BaSrLi2S2F2 (P4mm)

This crystal was derived from BaSrCu2S2F2 (P4mm) by replacing Cu by Li.

Method
The geometry is from PBEsol (Quantum ESPRESSO, 45 Ry cutoff) under symmetry constraints. Values from the hybrid HSE06 (VASP), the machine-learned potential SevenNet-0 and r2SCAN (VASP) follow a separate relaxation.

Computing times, on virtual CPUs of a shared Intel Xeon server
Method | k-points | One run
PBEsol (Quantum ESPRESSO) | 6×6×3 | 3.6 min on 1 CPU
r2SCAN (VASP) | 6×6×3 | not given
HSE06 (VASP) | 4×4×2 | not given
SevenNet-0 | n/a | under 1 s on 1 CPU
One run is the wall time to compute the 8-atom cell from scratch, at fixed geometry with those k-points, plus any analysis of its bands, orbitals and charges, which differs between methods. Semilocal runs correct the energies, forces and stresses of HSE06 (VASP) for a coarse k-mesh, and a single run's time leaves them out.

The formation energy's elemental references include the S8 molecule. The HSE06 k-mesh is coarse, which can put its gap about 0.05 eV off.

Properties
Band gap (eV): PBEsol gives 3.45, HSE06 gives 4.58, r2SCAN gives 4.05
Formation energy (eV/atom): PBEsol gives −2.533, HSE06 gives −2.642, SevenNet-0 gives −2.470, r2SCAN gives −2.785
Volume per atom (Å³): PBEsol gives 18.23, HSE06 gives 18.69, SevenNet-0 gives 19.21, r2SCAN gives 18.67
Bulk modulus (GPa): PBEsol gives 51, SevenNet-0 gives 51
Harmonic-mean electron mass (m_e): r2SCAN gives 0.591
Harmonic-mean hole mass (m_e): r2SCAN gives 1.08
Shear modulus (GPa): PBEsol gives 30, SevenNet-0 gives 26
Debye temperature from elasticity (K): PBEsol gives 351, SevenNet-0 gives 328

In PBEsol the gap is direct; the valence edge is mainly S p.

Stability
At 0 K, PBEsol finds no imaginary vibration at the zone centre.

Structure
data_BaSrLi2S2F2
_symmetry_space_group_name_H-M 'P4mm'
_symmetry_Int_Tables_number 99
_cell_length_a 4.045
_cell_length_b 4.045
_cell_length_c 8.912
_cell_angle_alpha 90
_cell_angle_beta 90
_cell_angle_gamma 90
loop_
_atom_site_label
_atom_site_fract_x
_atom_site_fract_y
_atom_site_fract_z
F1 0 0.5 0.1898
S1 0 0 0.5169
S2 0.5 0.5 0.827
Li1 0 0.5 0.67
Sr1 0.5 0.5 0.3445
Ba1 0 0 0.0052

Ba has 4 F at 2.61 Å; Sr has 4 F at 2.45 Å.